Relaxed structures: Sc2ZnAl

In Sc2ZnAl, a fraction x of the Zn atoms was replaced by Hg. Every composition used one cell of 12 atoms with 3 of these sites, and the atoms and the lattice relaxed.

Sc2ZnAl (Cmmm), relaxed in r2SCAN (our DFT code):
{"group": "Cmmm", "cell": {"a": 4.701, "b": 4.704, "c": 6.821}, "sites": [["Al", "2c", 0, 0.5, 0.5], ["Sc", "4k", 0, 0, 0.2419], ["Zn", "2b", 0, 0.5, 0]]}

Sc2ZnAl (Cmmm), relaxed in PBEsol (our DFT code):
{"group": "Cmmm", "cell": {"a": 4.658, "b": 4.661, "c": 6.775}, "sites": [["Al", "2c", 0, 0.5, 0.5], ["Sc", "4k", 0, 0, 0.2416], ["Zn", "2b", 0, 0.5, 0]]}

Sc2ZnAl (Cmmm), relaxed in SOGGA (VASP):
{"group": "Cmmm", "cell": {"a": 4.657, "b": 4.66, "c": 6.761}, "sites": [["Al", "2c", 0, 0.5, 0.5], ["Sc", "4k", 0, 0, 0.2415], ["Zn", "2b", 0, 0.5, 0]]}

Sc2ZnAl (Cmmm), relaxed in r2SCAN+SOC (our DFT code):
{"group": "Cmmm", "cell": {"a": 4.702, "b": 4.705, "c": 6.817}, "sites": [["Al", "2c", 0, 0.5, 0.5], ["Sc", "4k", 0, 0, 0.2419], ["Zn", "2b", 0, 0.5, 0]]}

Sc2ZnAl (Cmmm), relaxed in HSE06 (our DFT code):
{"group": "Cmmm", "cell": {"a": 4.723, "b": 4.728, "c": 6.817}, "sites": [["Al", "2c", 0, 0.5, 0.5], ["Sc", "4k", 0, 0, 0.244], ["Zn", "2b", 0, 0.5, 0]]}

Sc6Zn2HgAl3 (Cmmm), relaxed in PBEsol (our DFT code):
{"group": "Cmmm", "cell": {"a": 4.698, "b": 14.088, "c": 6.867}, "sites": [["Al", "2c", 0, 0.5, 0.5], ["Al", "4j", 0, 0.1658, 0.5], ["Hg", "2b", 0, 0.5, 0], ["Sc", "4k", 0, 0, 0.2501], ["Sc", "8n", 0, 0.3303, 0.2462], ["Zn", "4i", 0, 0.1688, 0]]}

Sc6Zn2HgAl3 (Cmmm), relaxed in SOGGA (VASP):
{"group": "Cmmm", "cell": {"a": 4.697, "b": 14.081, "c": 6.849}, "sites": [["Al", "2c", 0, 0.5, 0.5], ["Al", "4j", 0, 0.1657, 0.5], ["Hg", "2b", 0, 0.5, 0], ["Sc", "4k", 0, 0, 0.2499], ["Sc", "8n", 0, 0.3303, 0.2461], ["Zn", "4i", 0, 0.1685, 0]]}

Sc6Zn2HgAl3 (Cmmm), relaxed in r2SCAN+SOC (our DFT code):
{"group": "Cmmm", "cell": {"a": 4.728, "b": 14.182, "c": 6.933}, "sites": [["Al", "2c", 0, 0.5, 0.5], ["Al", "4j", 0, 0.166, 0.5], ["Hg", "2b", 0, 0.5, 0], ["Sc", "4k", 0, 0, 0.2493], ["Sc", "8n", 0, 0.3309, 0.2464], ["Zn", "4i", 0, 0.17, 0]]}

Sc6Zn2HgAl3 (Cmmm), relaxed in HSE06 (our DFT code):
{"group": "Cmmm", "cell": {"a": 4.759, "b": 14.274, "c": 6.902}, "sites": [["Al", "2c", 0, 0.5, 0.5], ["Al", "4j", 0, 0.166, 0.5], ["Hg", "2b", 0, 0.5, 0], ["Sc", "4k", 0, 0, 0.2517], ["Sc", "8n", 0, 0.3307, 0.2482], ["Zn", "4i", 0, 0.1694, 0]]}

Sc6ZnHg2Al3 (Cmmm), relaxed in PBEsol (our DFT code):
{"group": "Cmmm", "cell": {"a": 4.699, "b": 14.099, "c": 7.046}, "sites": [["Al", "2c", 0, 0.5, 0.5], ["Al", "4j", 0, 0.168, 0.5], ["Hg", "4i", 0, 0.1625, 0], ["Sc", "4k", 0, 0, 0.2532], ["Sc", "8n", 0, 0.3355, 0.2527], ["Zn", "2b", 0, 0.5, 0]]}

Sc6ZnHg2Al3 (Cmmm), relaxed in SOGGA (VASP):
{"group": "Cmmm", "cell": {"a": 4.698, "b": 14.094, "c": 7.024}, "sites": [["Al", "2c", 0, 0.5, 0.5], ["Al", "4j", 0, 0.168, 0.5], ["Hg", "4i", 0, 0.1628, 0], ["Sc", "4k", 0, 0, 0.2527], ["Sc", "8n", 0, 0.3355, 0.2524], ["Zn", "2b", 0, 0.5, 0]]}

Sc6ZnHg2Al3 (Cmmm), relaxed in HSE06 (our DFT code):
{"group": "Cmmm", "cell": {"a": 4.755, "b": 14.264, "c": 7.087}, "sites": [["Al", "2c", 0, 0.5, 0.5], ["Al", "4j", 0, 0.1678, 0.5], ["Hg", "4i", 0, 0.1616, 0], ["Sc", "4k", 0, 0, 0.255], ["Sc", "8n", 0, 0.335, 0.2539], ["Zn", "2b", 0, 0.5, 0]]}

Sc2HgAl (P4/mmm), relaxed in r2SCAN (our DFT code):
{"group": "P4/mmm", "cell": {"a": 3.367, "c": 7.206}, "sites": [["Al", "1d", 0.5, 0.5, 0.5], ["Hg", "1c", 0.5, 0.5, 0], ["Sc", "2g", 0, 0, 0.2569]]}

Sc2HgAl (P4/mmm), relaxed in PBEsol (our DFT code):
{"group": "P4/mmm", "cell": {"a": 3.339, "c": 7.146}, "sites": [["Al", "1d", 0.5, 0.5, 0.5], ["Hg", "1c", 0.5, 0.5, 0], ["Sc", "2g", 0, 0, 0.2569]]}

Sc2HgAl (P4/mmm), relaxed in SOGGA (VASP):
{"group": "P4/mmm", "cell": {"a": 3.337, "c": 7.126}, "sites": [["Al", "1d", 0.5, 0.5, 0.5], ["Hg", "1c", 0.5, 0.5, 0], ["Sc", "2g", 0, 0, 0.2565]]}

Sc2HgAl (started in P4/mmm), relaxed in HSE06 (our DFT code):
{"group": "Cmmm", "cell": {"a": 4.774, "b": 4.776, "c": 7.183}, "sites": [["Al", "2c", 0, 0.5, 0.5], ["Hg", "2b", 0, 0.5, 0], ["Sc", "4k", 0, 0, 0.2579]]}
